Relaxed structures: BeO

Biaxial strain was applied to BeO in the (001) plane. Positive strain is tensile. The atoms and the rest of the lattice relaxed, so that the only stress is the imposed one.

BeO (P42/mnm), -2% biaxial strain in the (001) plane, relaxed in PBEsol (VASP):
{"group": "P4_2/mnm", "cell": {"a": 4.522, "c": 2.72}, "sites": [["Be", "4g", 0.1741, 0.1741, 0.5], ["O", "4f", 0.1911, 0.8089, 0.5]]}

BeO (P42/mnm), +2% biaxial strain in the (001) plane, relaxed in PBEsol (VASP):
{"group": "P4_2/mnm", "cell": {"a": 4.706, "c": 2.666}, "sites": [["Be", "4g", 0.1731, 0.1731, 0.5], ["O", "4f", 0.1868, 0.8132, 0.5]]}

BeO (P42/mnm), +2% biaxial strain in the (001) plane, other dimensions held, relaxed in PBEsol (VASP):
{"group": "P4_2/mnm", "cell": {"a": 4.706, "c": 2.691}, "sites": [["Be", "4g", 0.1734, 0.1734, 0.5], ["O", "4f", 0.1872, 0.8128, 0.5]]}
